Relaxed structures: Ta2WCN2

Films of Ta2WCN2 with (010) faces were cut to different thicknesses. Each has the bulk's composition, and bare surfaces. Indices refer to the conventional cell of the ordered crystal (Amm2). The in-plane lattice was held at the bulk's, and all atoms relaxed.

The (010) surface of Ta2WCN2 (Amm2), 4.4 Å film, relaxed in PBEsol (VASP):
18
Lattice="15.168 0 0 0 2.8564 0 0 0 15.9237" pbc="T T F"
N 0.903 0 6.622
N 6.088 0 6.642
C 10.975 0 6.611
Ta 7.554 1.428 6.563
Ta 12.468 1.428 6.555
W 2.389 1.428 6.676
C 3.391 0 7.962
N 8.46 0 7.962
N 13.5 0 7.962
Ta 5.116 1.428 7.962
W 10.127 1.428 7.962
Ta 15.164 1.428 7.962
W 2.389 1.428 9.247
N 0.903 0 9.302
N 6.088 0 9.282
C 10.975 0 9.313
Ta 7.554 1.428 9.361
Ta 12.468 1.428 9.368

The (010) surface of Ta2WCN2 (Amm2), 5.8 Å film, relaxed in PBEsol (VASP):
24
Lattice="15.168 0 0 0 2.8564 0 0 0 17.3855" pbc="T T F"
N 0.938 0 6.57
W 2.407 1.428 6.572
Ta 12.427 1.428 6.607
N 6.132 0 6.658
C 10.939 0 6.716
Ta 7.587 1.428 6.65
C 3.373 0 7.82
N 13.475 0 7.932
Ta 5.076 1.428 7.881
Ta 15.157 1.428 7.866
N 8.44 0 8.05
W 10.112 1.428 8.045
N 0.856 0 9.336
W 2.528 1.428 9.341
N 5.891 0 9.454
Ta 7.573 1.428 9.52
Ta 12.66 1.428 9.504
C 10.957 0 9.565
C 3.355 0 10.67
N 13.716 0 10.727
Ta 0.003 1.428 10.735
N 8.522 0 10.816
Ta 4.843 1.428 10.779
W 9.991 1.428 10.813

The (010) surface of Ta2WCN2 (Amm2), 7.3 Å film, relaxed in PBEsol (VASP):
30
Lattice="15.168 0 0 0 2.8564 0 0 0 18.8473" pbc="T T F"
N 6.086 0 6.645
C 10.987 0 6.649
Ta 7.544 1.428 6.579
Ta 12.475 1.428 6.551
N 0.956 0 6.654
W 2.418 1.428 6.666
C 3.366 0 7.947
N 13.492 0 7.928
Ta 5.069 1.428 7.914
Ta 15.162 1.428 7.938
N 8.445 0 7.968
W 10.11 1.428 7.961
N 0.817 0 9.424
N 5.885 0 9.424
C 10.914 0 9.424
W 2.523 1.428 9.424
Ta 7.589 1.428 9.424
Ta 12.626 1.428 9.424
C 3.366 0 10.901
N 8.445 0 10.88
N 13.492 0 10.919
Ta 5.069 1.428 10.933
W 10.11 1.428 10.887
Ta 15.162 1.428 10.909
N 0.956 0 12.194
N 6.086 0 12.202
C 10.987 0 12.198
W 2.418 1.428 12.182
Ta 7.544 1.428 12.268
Ta 12.475 1.428 12.297

The (010) surface of Ta2WCN2 (Amm2), 8.8 Å film, relaxed in PBEsol (VASP):
36
Lattice="15.168 0 0 0 2.8564 0 0 0 20.3091" pbc="T T F"
N 0.958 0 6.631
N 6.127 0 6.63
W 2.423 1.428 6.638
Ta 7.584 1.428 6.596
Ta 12.45 1.428 6.553
C 10.955 0 6.661
C 3.372 0 7.932
N 13.481 0 7.932
Ta 5.084 1.428 7.881
Ta 15.154 1.428 7.913
N 8.454 0 8.012
W 10.11 1.428 7.994
N 0.821 0 9.397
N 5.896 0 9.414
W 2.524 1.428 9.401
Ta 7.587 1.428 9.45
Ta 12.615 1.428 9.437
C 10.918 0 9.472
C 3.334 0 10.837
N 8.405 0 10.913
N 13.48 0 10.896
Ta 0.003 1.428 10.859
Ta 5.031 1.428 10.872
W 10.108 1.428 10.908
N 0.87 0 12.297
W 2.526 1.428 12.315
N 5.897 0 12.378
C 10.956 0 12.377
Ta 7.57 1.428 12.397
Ta 12.668 1.428 12.428
C 3.371 0 13.649
N 8.542 0 13.678
N 13.711 0 13.679
Ta 0 1.428 13.713
W 10.007 1.428 13.671
Ta 4.866 1.428 13.756
